Relaxed structures: HfTi3C2N2

In HfTi3C2N2, one Ti atom in 12 (site 3 of 3) was replaced by V, Zr or Nb. All runs used one cell of 32 atoms, in which the atoms and the lattice relaxed.

HfTi3C2N2 (Pm), relaxed in r2SCAN:
{"group": "Pm", "cell": {"a": 5.341, "b": 3.088, "c": 5.354, "beta": 109.37}, "sites": [["C", "1a", 0.2587, 0, 0.7584], ["C", "1b", 0.7457, 0.5, 0.7548], ["Hf", "1b", 0.0002, 0.5, 0.4966], ["N", "1a", 0.7425, 0, 0.2427], ["N", "1b", 0.2539, 0.5, 0.2464], ["Ti", "1a", 0.5024, 0, 0.5093], ["Ti", "1a", 0.9987, 0, 0.9923], ["Ti", "1b", 0.4979, 0.5, 0.9994]]}

HfTi3C2N2 (Pm), relaxed in PBE:
{"group": "Pm", "cell": {"a": 5.357, "b": 3.097, "c": 5.369, "beta": 109.37}, "sites": [["C", "1a", 0.2591, 0, 0.7589], ["C", "1b", 0.7455, 0.5, 0.755], ["Hf", "1b", 0.0003, 0.5, 0.4966], ["N", "1a", 0.742, 0, 0.2422], ["N", "1b", 0.2542, 0.5, 0.2461], ["Ti", "1a", 0.5023, 0, 0.5091], ["Ti", "1a", 0.9987, 0, 0.9925], ["Ti", "1b", 0.4979, 0.5, 0.9997]]}

V substituting for Ti (site 3 of 3) in HfTi3C2N2 (Pm), 1 in 12, relaxed in r2SCAN:
32
Lattice="3.5511 0 5.0411 -5.3275 6.1615 0.0006 -5.3275 -6.1615 0.0006" pbc="T T T"
Ti -2.665 -1.555 0.011
Ti -7.993 -1.526 0.012
N -4.418 -4.621 1.243
N -7.126 -3.074 1.225
N -1.809 -3.079 1.214
N -4.407 -1.549 1.241
N -7.136 -0.001 1.215
N -1.798 -0.007 1.225
N -4.415 1.54 1.245
N -4.407 4.63 1.241
Hf -0.872 -1.552 2.519
Hf -6.2 -1.529 2.52
Hf -6.221 1.54 2.485
Hf -0.904 1.54 2.521
Ti -3.556 -3.088 2.557
Ti -3.561 0.005 2.572
Ti 1.771 0.007 2.556
Ti -3.561 3.075 2.572
C -2.693 -4.621 3.804
C -5.294 -3.08 3.827
C -2.699 -1.541 3.81
C -5.289 0.02 3.831
C 0.033 -0.001 3.826
C -2.712 1.54 3.814
C -5.289 3.061 3.831
C -2.699 4.622 3.81
V -4.432 1.54 4.946
Ti -1.756 -3.102 5.014
Ti -7.084 0.021 5.014
Ti -1.784 -0.003 5.013
Ti 0.872 1.54 5.035
Ti -1.784 3.084 5.013

V substituting for Ti (site 3 of 3) in HfTi3C2N2 (Pm), 1 in 12, relaxed in PBE:
32
Lattice="3.5616 0 5.0547 -5.3435 6.1801 0.0007 -5.3435 -6.1801 0.0007" pbc="T T T"
Ti -2.673 -1.559 0.011
Ti -8.017 -1.531 0.012
N -4.428 -4.635 1.244
N -7.149 -3.083 1.226
N -1.817 -3.09 1.214
N -4.419 -1.553 1.243
N -7.16 0 1.215
N -1.806 -0.007 1.226
N -4.426 1.545 1.246
N -4.419 4.643 1.243
Hf -0.875 -1.557 2.526
Hf -6.219 -1.533 2.527
Hf -6.239 1.545 2.492
Hf -0.905 1.545 2.527
Ti -3.568 -3.096 2.564
Ti -3.571 0.004 2.576
Ti 1.776 0.006 2.563
Ti -3.571 3.086 2.576
C -2.703 -4.635 3.816
C -5.309 -3.088 3.84
C -2.708 -1.546 3.821
C -5.303 0.022 3.845
C 0.034 -0.002 3.839
C -2.722 1.545 3.826
C -5.303 3.068 3.845
C -2.708 4.636 3.821
Ti -1.764 -3.11 5.028
Ti -7.107 0.02 5.029
Ti -1.788 -0.004 5.027
V -4.447 1.545 4.964
Ti -1.788 3.094 5.027
Ti 0.875 1.545 5.05

Zr substituting for Ti (site 3 of 3) in HfTi3C2N2 (Pm), 1 in 12, relaxed in r2SCAN:
32
Lattice="3.5894 0 5.0906 -5.3764 6.2125 -0.0055 -5.3764 -6.2125 -0.0055" pbc="T T T"
Zr -8.075 1.553 0.028
Ti -2.695 1.553 -0.002
N -4.452 -1.549 1.247
N -1.821 0.007 1.226
N -4.452 1.553 1.247
N -1.821 3.099 1.226
N -4.452 4.655 1.247
N -4.493 -4.659 1.281
N -1.792 -3.066 1.267
N -7.168 -0.041 1.262
Hf -6.264 -1.569 2.509
Hf -0.888 -1.538 2.514
Hf -6.251 1.553 2.536
Hf -0.88 1.553 2.52
Ti -3.593 -3.097 2.618
Ti -3.578 -0.009 2.574
Ti 1.784 -0.009 2.623
Ti -3.578 3.115 2.574
C -2.717 -4.659 3.837
C 0.013 -3.063 3.827
C -2.716 -1.551 3.835
C -5.363 -0.044 3.822
C -2.674 1.553 3.808
C -2.716 4.657 3.835
C 0.038 0.005 3.86
C 0.038 3.101 3.86
Ti -1.808 -3.086 5.035
Ti -1.754 -0.002 5.038
Ti -1.754 3.109 5.038
Ti -1.808 6.193 5.035
Ti -4.494 -1.575 5.071
Ti 0.882 -1.531 5.076

Zr substituting for Ti (site 3 of 3) in HfTi3C2N2 (Pm), 1 in 12, relaxed in PBE:
32
Lattice="3.6 0 5.1041 -5.3916 6.2303 -0.0059 -5.3916 -6.2303 -0.0059" pbc="T T T"
Zr -8.098 1.558 0.027
Ti -2.703 1.558 -0.002
N -4.463 -1.553 1.248
N -1.828 0.007 1.227
N -4.462 1.558 1.249
N -1.828 3.108 1.227
N -4.463 4.668 1.248
N -4.504 -4.673 1.282
N -1.799 -3.074 1.268
N -7.191 -0.041 1.262
Hf -6.282 -1.574 2.515
Hf -0.89 -1.541 2.521
Hf -6.269 1.558 2.541
Hf -0.882 1.558 2.526
Ti -3.602 -3.106 2.622
Ti -3.588 -0.008 2.58
Ti 1.79 -0.009 2.628
Ti -3.588 3.123 2.58
C -2.726 -4.673 3.848
C 0.015 -3.071 3.84
C -2.724 -1.555 3.845
C -5.376 -0.044 3.834
C -2.683 1.558 3.819
C -2.724 4.67 3.845
C 0.039 0.005 3.871
C 0.039 3.11 3.871
Ti -1.812 -3.095 5.048
Ti -1.812 6.211 5.048
Ti -4.506 -1.579 5.086
Ti 0.885 -1.536 5.091
Ti -1.761 -0.002 5.052
Ti -1.761 3.117 5.052

Nb substituting for Ti (site 3 of 3) in HfTi3C2N2 (Pm), 1 in 12, relaxed in r2SCAN:
32
Lattice="3.5724 0 5.0701 -5.3544 6.19 -0.003 -5.3544 -6.19 -0.003" pbc="T T T"
Ti -8.04 -1.555 -0.004
Ti -2.686 -1.54 -0.001
N -7.165 -3.096 1.222
N -1.801 -3.07 1.243
N -4.431 -1.552 1.244
N -7.155 -0.025 1.24
N -1.811 0.001 1.225
N -4.436 1.547 1.245
N -4.431 4.647 1.244
N -4.457 -4.642 1.263
Hf -6.235 -1.545 2.517
Hf -0.88 -1.55 2.52
Hf -6.239 1.547 2.51
Hf -0.889 1.547 2.522
Ti -3.578 -3.092 2.594
Ti -3.567 -0.005 2.572
Ti 1.777 -0.003 2.597
Ti -3.567 3.1 2.572
C -2.707 -4.642 3.823
C -5.317 -3.096 3.843
C 0.024 -3.08 3.829
C -2.709 -1.545 3.826
C -5.331 -0.015 3.826
C 0.037 0.001 3.846
C -2.688 1.547 3.81
C -2.709 4.64 3.826
Ti -1.788 -3.095 5.029
Ti -7.142 0 5.026
Ti -1.766 -0.005 5.028
Nb -4.464 1.547 5.033
Ti -1.766 3.1 5.028
Ti 0.882 1.547 5.066

Nb substituting for Ti (site 3 of 3) in HfTi3C2N2 (Pm), 1 in 12, relaxed in PBE:
32
Lattice="3.583 0 5.0835 -5.3702 6.2079 -0.0031 -5.3702 -6.2079 -0.0031" pbc="T T T"
Ti -8.064 -1.559 -0.004
Ti -2.694 -1.545 -0.001
N -1.808 -3.08 1.243
N -4.442 -1.556 1.246
N -7.178 -0.024 1.24
N -1.819 0.001 1.226
N -4.447 1.552 1.247
N -1.819 3.103 1.226
N -4.442 4.66 1.246
N -4.467 -4.656 1.263
Hf -6.254 -1.551 2.523
Hf -0.883 -1.553 2.526
Hf -6.257 1.552 2.518
Hf -0.89 1.552 2.527
Ti -3.588 -3.101 2.6
Ti -3.578 -0.005 2.578
Ti 1.782 -0.003 2.603
Ti -3.578 3.109 2.578
C -2.716 -4.656 3.834
C 0.026 -3.089 3.842
C -2.718 -1.55 3.837
C -5.344 -0.015 3.839
C -2.698 1.552 3.821
C -2.718 4.654 3.837
C -5.332 -3.105 3.855
C 0.038 0.001 3.858
Ti -1.794 -3.103 5.042
Ti -7.164 -0.001 5.039
Ti -1.771 -0.005 5.042
Ti -1.771 3.109 5.042
Nb -4.478 1.552 5.051
Ti 0.885 1.552 5.081
